Relaxed structures: Cu3Al

Biaxial strain was applied to Cu3Al in the (111) plane. Positive strain is tensile. The atoms and the rest of the lattice relaxed, so that the only stress is the imposed one.

Cu3Al (Fm-3m), relaxed in PBEsol+D3(BJ) (VASP):
{"group": "Fm-3m", "cell": {"a": 5.693}, "sites": [["Al", "4b", 0, 0, 0.5], ["Cu", "4a", 0, 0, 0], ["Cu", "8c", 0.25, 0.25, 0.25]]}

Cu3Al (Fm-3m), relaxed in LDA (SIESTA):
{"group": "Fm-3m", "cell": {"a": 5.68}, "sites": [["Al", "4b", 0, 0, 0.5], ["Cu", "4a", 0, 0, 0], ["Cu", "8c", 0.25, 0.25, 0.25]]}

Cu3Al (Fm-3m), -1% biaxial strain in the (111) plane, relaxed in r2SCAN (our DFT code):
{"group": "R-3m", "cell": {"a": 4.048, "c": 10.062}, "sites": [["Al", "3b", 0, 0, 0.5], ["Cu", "3a", 0, 0, 0], ["Cu", "6c", 0, 0, 0.25]]}

Cu3Al (Fm-3m), -1% biaxial strain in the (111) plane, relaxed in PBEsol (our DFT code):
{"group": "R-3m", "cell": {"a": 4.038, "c": 10.039}, "sites": [["Al", "3b", 0, 0, 0.5], ["Cu", "3a", 0, 0, 0], ["Cu", "6c", 0, 0, 0.25]]}

Cu3Al (Fm-3m), -1% biaxial strain in the (111) plane, relaxed in HSE06 (our DFT code):
{"group": "R-3m", "cell": {"a": 4.093, "c": 10.19}, "sites": [["Al", "3b", 0, 0, 0.5], ["Cu", "3a", 0, 0, 0], ["Cu", "6c", 0, 0, 0.2499]]}

Cu3Al (Fm-3m), -1% biaxial strain in the (111) plane, relaxed in LDA (SIESTA):
{"group": "R-3m", "cell": {"a": 3.977, "c": 9.889}, "sites": [["Al", "3b", 0, 0, 0.5], ["Cu", "3a", 0, 0, 0], ["Cu", "6c", 0, 0, 0.2498]]}

Cu3Al (Fm-3m), +1% biaxial strain in the (111) plane, relaxed in r2SCAN (our DFT code):
{"group": "R-3m", "cell": {"a": 4.13, "c": 9.974}, "sites": [["Al", "3b", 0, 0, 0.5], ["Cu", "3a", 0, 0, 0], ["Cu", "6c", 0, 0, 0.25]]}

Cu3Al (Fm-3m), +1% biaxial strain in the (111) plane, relaxed in PBEsol (our DFT code):
{"group": "R-3m", "cell": {"a": 4.119, "c": 9.948}, "sites": [["Al", "3b", 0, 0, 0.5], ["Cu", "3a", 0, 0, 0], ["Cu", "6c", 0, 0, 0.25]]}

Cu3Al (Fm-3m), +1% biaxial strain in the (111) plane, relaxed in HSE06 (our DFT code):
{"group": "R-3m", "cell": {"a": 4.176, "c": 10.065}, "sites": [["Al", "3b", 0, 0, 0.5], ["Cu", "3a", 0, 0, 0], ["Cu", "6c", 0, 0, 0.25]]}

Cu3Al (Fm-3m), +1% biaxial strain in the (111) plane, relaxed in LDA (SIESTA):
{"group": "R-3m", "cell": {"a": 4.057, "c": 9.805}, "sites": [["Al", "3b", 0, 0, 0.5], ["Cu", "3a", 0, 0, 0], ["Cu", "6c", 0, 0, 0.25]]}

Cu3Al (Fm-3m), +2% biaxial strain in the (111) plane, relaxed in r2SCAN (our DFT code):
{"group": "R-3m", "cell": {"a": 4.17, "c": 9.942}, "sites": [["Al", "3b", 0, 0, 0.5], ["Cu", "3a", 0, 0, 0], ["Cu", "6c", 0, 0, 0.2499]]}

Cu3Al (Fm-3m), +2% biaxial strain in the (111) plane, relaxed in PBEsol (our DFT code):
{"group": "R-3m", "cell": {"a": 4.16, "c": 9.915}, "sites": [["Al", "3b", 0, 0, 0.5], ["Cu", "3a", 0, 0, 0], ["Cu", "6c", 0, 0, 0.25]]}

Cu3Al (Fm-3m), +2% biaxial strain in the (111) plane, relaxed in PBEsol+D3(BJ) (VASP):
{"group": "R-3m", "cell": {"a": 4.105, "c": 9.79}, "sites": [["Al", "3b", 0, 0, 0.5], ["Cu", "3a", 0, 0, 0], ["Cu", "6c", 0, 0, 0.25]]}

Cu3Al (Fm-3m), +2% biaxial strain in the (111) plane, relaxed in HSE06 (our DFT code):
{"group": "R-3m", "cell": {"a": 4.217, "c": 10.024}, "sites": [["Al", "3b", 0, 0, 0.5], ["Cu", "3a", 0, 0, 0], ["Cu", "6c", 0, 0, 0.2502]]}

Cu3Al (Fm-3m), +2% biaxial strain in the (111) plane, relaxed in LDA (SIESTA):
{"group": "R-3m", "cell": {"a": 4.097, "c": 9.778}, "sites": [["Al", "3b", 0, 0, 0.5], ["Cu", "3a", 0, 0, 0], ["Cu", "6c", 0, 0, 0.2499]]}

Cu3Al (Fm-3m), +2% biaxial strain in the (111) plane, other dimensions held, relaxed in r2SCAN (our DFT code):
{"group": "R-3m", "cell": {"a": 4.17, "c": 10.015}, "sites": [["Al", "3b", 0, 0, 0.5], ["Cu", "3a", 0, 0, 0], ["Cu", "6c", 0, 0, 0.2499]]}

Cu3Al (Fm-3m), +2% biaxial strain in the (111) plane, other dimensions held, relaxed in PBEsol (our DFT code):
{"group": "R-3m", "cell": {"a": 4.16, "c": 9.99}, "sites": [["Al", "3b", 0, 0, 0.5], ["Cu", "3a", 0, 0, 0], ["Cu", "6c", 0, 0, 0.25]]}

Cu3Al (Fm-3m), +2% biaxial strain in the (111) plane, other dimensions held, relaxed in HSE06 (our DFT code):
{"group": "R-3m", "cell": {"a": 4.217, "c": 10.127}, "sites": [["Al", "3b", 0, 0, 0.5], ["Cu", "3a", 0, 0, 0], ["Cu", "6c", 0, 0, 0.25]]}

Cu3Al (Fm-3m), +2% biaxial strain in the (111) plane, other dimensions held, relaxed in LDA (SIESTA):
{"group": "R-3m", "cell": {"a": 4.097, "c": 9.84}, "sites": [["Al", "3b", 0, 0, 0.5], ["Cu", "3a", 0, 0, 0], ["Cu", "6c", 0, 0, 0.2499]]}
